Magnetic moments of NbV4Cu4P4 (I4/m)

The starting structure is that of Nb5Pd4As4 (I4/m), with the Nb on one of its sites replaced by V, Pd replaced by Cu, and As replaced by P.

Method
VASP relaxed the atoms and the lattice in PBE, with PBE PAW potentials (P, V_pv, Cu, Nb_pv), a 520 eV cutoff, Gaussian smearing of 0.1 eV and 8×8×8 k-points along the computed cell's own vectors. The spins are collinear and spin–orbit coupling is left out, so no moment has an orbital part. An atom's moment is the part within a sphere round it, so the atoms' moments needn't add up to the cell's. In a test, a search of spin orders like the one below ended with antiparallel spins for three in four known antiferromagnets, and with parallel ones for seven in eight ferromagnets.

Computing times, on virtual CPUs of a shared Intel Xeon server
Method | k-points | Work | Runs | Total CPU time
PBE (VASP) | 8×8×8 | 1 cell of 13 atoms, relaxed | 7 | 11 h
A total includes any relaxation, mostly from another method's geometry, and further runs for band edges, spin states, other properties or references, whose cells and meshes can differ.

The PBE formation energy is against the pure elements, each relaxed by the same method, and has no fitted corrections. In a test on known compounds, such values lay typically 0.05 eV per atom from measured enthalpies, and over 0.18 in one case of ten. It doesn't show whether the crystal is stable against other compounds.

Structure
The crystal is tetragonal, I4/m (No. 87), with a = 9.824 Å, c = 3.458 Å. These and the sites are of the conventional cell, and the computed one has 13 atoms.

Element | Site | Position | Spin moment in PBE (μB)
P | 8h | 0.2458, 0.0700, 0 | 0.00
V | 8h | 0.3765, 0.3030, 0 | 0.02
Cu | 8h | 0.1023, 0.4099, 0 | 0.00
Nb | 2a | 0, 0, 0 | 0.00

Results
Property | Method and value
Net spin moment of the 13-atom cell | PBE gives 0.06 μB
Formation energy | PBE gives −0.469 eV/atom
Volume | PBE gives 12.84 Å³ per atom

In PBE the state given has no atom with a moment of 0.1 μB or more, and no gap or one of under 0.1 eV. Its spins started with sizes of 2.5 μB on V. The crystal was first relaxed from a start with parallel spins, and two other patterns of signs were then tried at that geometry. The first state is the one given. The nearest other had no atom with a moment of 0.1 μB or more, with a net moment of 0.00 μB for this cell, and lay within 1 meV per atom of V of it, above or below. So small a difference leaves the true order open. The relaxation kept the symmetry of the atoms and their starting spins. Any distortions of under 0.02 Å were then averaged out.